Relaxed structures: CePdSb

In CePdSb, every Sb atom was replaced by P, As or Bi. Each began in the structure of CePdSb, and the atoms and the lattice relaxed within its symmetry.

CePdSb (P63/mmc), spin-polarized, relaxed in LDA (VASP):
{"group": "P6_3/mmc", "cell": {"a": 4.522, "c": 7.708}, "sites": [["Ce", "2a", 0, 0, 0], ["Pd", "2c", "1/3", "2/3", 0.25], ["Sb", "2d", "1/3", "2/3", 0.75]]}

CePdSb (P63/mmc), spin-polarized, relaxed in r2SCAN (VASP):
{"group": "P6_3/mmc", "cell": {"a": 4.605, "c": 8.1}, "sites": [["Ce", "2a", 0, 0, 0], ["Pd", "2c", "1/3", "2/3", 0.25], ["Sb", "2d", "1/3", "2/3", 0.75]]}

CePdSb (P63/mmc), spin-polarized, relaxed in HISS (our DFT code):
{"group": "P6_3/mmc", "cell": {"a": 4.605, "c": 8.088}, "sites": [["Ce", "2a", 0, 0, 0], ["Pd", "2c", "1/3", "2/3", 0.25], ["Sb", "2d", "1/3", "2/3", 0.75]]}

CePdSb (P63/mmc), spin-polarized, relaxed in HSE06 (our DFT code):
{"group": "P6_3/mmc", "cell": {"a": 4.608, "c": 8.087}, "sites": [["Ce", "2a", 0, 0, 0], ["Pd", "2c", "1/3", "2/3", 0.25], ["Sb", "2d", "1/3", "2/3", 0.75]]}

CePdP (P63/mmc), spin-polarized, relaxed in LDA (VASP):
{"group": "P6_3/mmc", "cell": {"a": 4.123, "c": 7.703}, "sites": [["Ce", "2a", 0, 0, 0], ["P", "2d", "1/3", "2/3", 0.75], ["Pd", "2c", "1/3", "2/3", 0.25]]}

CePdP (P63/mmc), spin-polarized, relaxed in HISS (our DFT code):
{"group": "P6_3/mmc", "cell": {"a": 4.261, "c": 7.799}, "sites": [["Ce", "2a", 0, 0, 0], ["P", "2d", "1/3", "2/3", 0.75], ["Pd", "2c", "1/3", "2/3", 0.25]]}

CePdAs (P63/mmc), spin-polarized, relaxed in PBEsol (our DFT code):
{"group": "P6_3/mmc", "cell": {"a": 4.3, "c": 7.698}, "sites": [["As", "2d", "1/3", "2/3", 0.75], ["Ce", "2a", 0, 0, 0], ["Pd", "2c", "1/3", "2/3", 0.25]]}

CePdAs (P63/mmc), spin-polarized, relaxed in LDA (VASP):
{"group": "P6_3/mmc", "cell": {"a": 4.273, "c": 7.631}, "sites": [["As", "2d", "1/3", "2/3", 0.75], ["Ce", "2a", 0, 0, 0], ["Pd", "2c", "1/3", "2/3", 0.25]]}

CePdAs (P63/mmc), spin-polarized, relaxed in HISS (our DFT code):
{"group": "P6_3/mmc", "cell": {"a": 4.387, "c": 7.832}, "sites": [["As", "2d", "1/3", "2/3", 0.75], ["Ce", "2a", 0, 0, 0], ["Pd", "2c", "1/3", "2/3", 0.25]]}

CePdAs (P63/mmc), spin-polarized, relaxed in HSE06 (our DFT code):
{"group": "P6_3/mmc", "cell": {"a": 4.384, "c": 7.837}, "sites": [["As", "2d", "1/3", "2/3", 0.75], ["Ce", "2a", 0, 0, 0], ["Pd", "2c", "1/3", "2/3", 0.25]]}

CePdBi (P63/mmc), spin-polarized, unstable to distortion according to a learned potential, relaxed in PBEsol (our DFT code):
{"group": "P6_3/mmc", "cell": {"a": 4.707, "c": 7.584}, "sites": [["Bi", "2d", "1/3", "2/3", 0.75], ["Ce", "2a", 0, 0, 0], ["Pd", "2c", "1/3", "2/3", 0.25]]}

CePdBi (P63/mmc), spin-polarized, unstable to distortion according to a learned potential, relaxed in LDA (VASP):
{"group": "P6_3/mmc", "cell": {"a": 4.674, "c": 7.495}, "sites": [["Bi", "2d", "1/3", "2/3", 0.75], ["Ce", "2a", 0, 0, 0], ["Pd", "2c", "1/3", "2/3", 0.25]]}

CePdBi (P63/mmc), spin-polarized, unstable to distortion according to a learned potential, relaxed in r2SCAN (VASP):
{"group": "P6_3/mmc", "cell": {"a": 4.725, "c": 8.051}, "sites": [["Bi", "2d", "1/3", "2/3", 0.75], ["Ce", "2a", 0, 0, 0], ["Pd", "2c", "1/3", "2/3", 0.25]]}

CePdBi (P63/mmc), spin-polarized, unstable to distortion according to a learned potential, relaxed in HISS (our DFT code):
{"group": "P6_3/mmc", "cell": {"a": 4.717, "c": 8.074}, "sites": [["Bi", "2d", "1/3", "2/3", 0.75], ["Ce", "2a", 0, 0, 0], ["Pd", "2c", "1/3", "2/3", 0.25]]}

CePdBi (P63/mmc), spin-polarized, unstable to distortion according to a learned potential, relaxed in HSE06 (our DFT code):
{"group": "P6_3/mmc", "cell": {"a": 4.72, "c": 8.052}, "sites": [["Bi", "2d", "1/3", "2/3", 0.75], ["Ce", "2a", 0, 0, 0], ["Pd", "2c", "1/3", "2/3", 0.25]]}

CePdBi (P63/mmc), held on the lattice of CePdSb, spin-polarized, relaxed in PBEsol (our DFT code):
{"group": "P6_3/mmc", "cell": {"a": 4.555, "c": 7.778}, "sites": [["Bi", "2d", "1/3", "2/3", 0.75], ["Ce", "2a", 0, 0, 0], ["Pd", "2c", "1/3", "2/3", 0.25]]}

CePdBi (P63/mmc), held on the lattice of CePdSb, spin-polarized, relaxed in LDA (VASP):
{"group": "P6_3/mmc", "cell": {"a": 4.522, "c": 7.707}, "sites": [["Bi", "2d", "1/3", "2/3", 0.75], ["Ce", "2a", 0, 0, 0], ["Pd", "2c", "1/3", "2/3", 0.25]]}

CePdBi (P63/mmc), held on the lattice of CePdSb, spin-polarized, relaxed in HISS (our DFT code):
{"group": "P6_3/mmc", "cell": {"a": 4.605, "c": 8.088}, "sites": [["Bi", "2d", "1/3", "2/3", 0.75], ["Ce", "2a", 0, 0, 0], ["Pd", "2c", "1/3", "2/3", 0.25]]}

CePdBi (P63/mmc), held on the lattice of CePdSb, spin-polarized, relaxed in HSE06 (our DFT code):
{"group": "P6_3/mmc", "cell": {"a": 4.607, "c": 8.087}, "sites": [["Bi", "2d", "1/3", "2/3", 0.75], ["Ce", "2a", 0, 0, 0], ["Pd", "2c", "1/3", "2/3", 0.25]]}
